Relaxed structures: LaZrGe

One point defect at a time was put into LaZrGe: Zr vacancy; La vacancy; Zr-on-La antisite. The perfect cell has 24 atoms. Its lattice was held, and the atoms relaxed.

LaZrGe (P4/nmm), relaxed in PBEsol:
{"group": "P4/nmm", "origin": 2, "cell": {"a": 4.251, "c": 8.121}, "sites": [["Ge", "2c", 0.25, 0.25, 0.7633], ["La", "2c", 0.25, 0.25, 0.3562], ["Zr", "2a", 0.25, 0.75, 0]]}

A neutral Zr vacancy in LaZrGe (P4/nmm), 24-atom cell, relaxed in r2SCAN:
{"group": "I-4m2", "cell": {"a": 8.625, "c": 16.602}, "sites": [["Ge", "8i", 0, 0.2537, 0.1035], ["Ge", "8i", 0, 0.2594, 0.6295], ["La", "8i", 0, 0.2378, 0.8267], ["La", "8i", 0, 0.2477, 0.3296], ["Zr", "2a", 0, 0, 0], ["Zr", "4f", 0, 0.5, 0.5095], ["Zr", "8g", 0.2191, 0.2191, 0.5]]}

A neutral Zr vacancy in LaZrGe (P4/nmm), 24-atom cell, relaxed in PBEsol:
{"group": "I-4m2", "cell": {"a": 8.502, "c": 16.242}, "sites": [["Ge", "8i", 0, 0.2564, 0.6019], ["Ge", "8i", 0, 0.2596, 0.133], ["La", "8i", 0, 0.2358, 0.3273], ["La", "8i", 0, 0.2497, 0.8262], ["Zr", "2b", 0, 0, 0.5], ["Zr", "4f", 0, 0.5, 0.0125], ["Zr", "8g", 0.2119, 0.2119, 0]]}

A neutral La vacancy in LaZrGe (P4/nmm), 24-atom cell, relaxed in r2SCAN (doubtful: the result may have an error that comes from the set-up or the analysis):
{"group": "I4mm", "cell": {"a": 8.625, "c": 16.602}, "sites": [["Ge", "2a", 0, 0, 0.393], ["Ge", "2a", 0, 0, 0.8807], ["Ge", "4b", 0, 0.5, 0.3794], ["Ge", "8c", 0.2424, 0.2424, 0.616], ["La", "2a", 0, 0, 0.6787], ["La", "4b", 0, 0.5, 0.1722], ["La", "8c", 0.2479, 0.2479, 0.3227], ["Zr", "8d", 0, 0.2449, 0.0044], ["Zr", "8d", 0, 0.259, 0.4985]]}

A neutral La vacancy in LaZrGe (P4/nmm), 24-atom cell, relaxed in PBEsol (doubtful: the result may have an error that comes from the set-up or the analysis):
{"group": "I4mm", "cell": {"a": 8.502, "c": 16.242}, "sites": [["Ge", "2a", 0, 0, 0.3882], ["Ge", "2a", 0, 0, 0.8823], ["Ge", "4b", 0, 0.5, 0.3793], ["Ge", "8c", 0.2446, 0.2446, 0.6176], ["La", "2a", 0, 0, 0.6803], ["La", "4b", 0, 0.5, 0.1749], ["La", "8c", 0.2479, 0.2479, 0.3204], ["Zr", "8d", 0, 0.2479, 0.0035], ["Zr", "8d", 0, 0.2555, 0.4993]]}

A neutral Zr-on-La antisite in LaZrGe (P4/nmm), 24-atom cell, relaxed in r2SCAN (doubtful: the result may have an error that comes from the set-up or the analysis):
{"group": "I4mm", "cell": {"a": 8.625, "c": 16.602}, "sites": [["Ge", "2a", 0, 0, 0.3885], ["Ge", "2a", 0, 0, 0.8752], ["Ge", "4b", 0, 0.5, 0.3824], ["Ge", "8c", 0.2411, 0.2411, 0.1214], ["La", "2a", 0, 0, 0.6717], ["La", "4b", 0, 0.5, 0.1765], ["La", "8c", 0.2436, 0.2436, 0.3236], ["Zr", "2a", 0, 0, 0.1496], ["Zr", "8d", 0, 0.246, 0.9991], ["Zr", "8d", 0, 0.2537, 0.5052]]}

A neutral Zr-on-La antisite in LaZrGe (P4/nmm), 24-atom cell, relaxed in PBEsol (doubtful: the result may have an error that comes from the set-up or the analysis):
{"group": "I4mm", "cell": {"a": 8.502, "c": 16.242}, "sites": [["Ge", "2a", 0, 0, 0.3837], ["Ge", "2a", 0, 0, 0.8764], ["Ge", "4b", 0, 0.5, 0.3824], ["Ge", "8c", 0.2402, 0.2402, 0.1217], ["La", "2a", 0, 0, 0.6737], ["La", "4b", 0, 0.5, 0.179], ["La", "8c", 0.2456, 0.2456, 0.321], ["Zr", "2a", 0, 0, 0.1564], ["Zr", "8d", 0, 0.2466, 0.9993], ["Zr", "8d", 0, 0.2523, 0.5047]]}
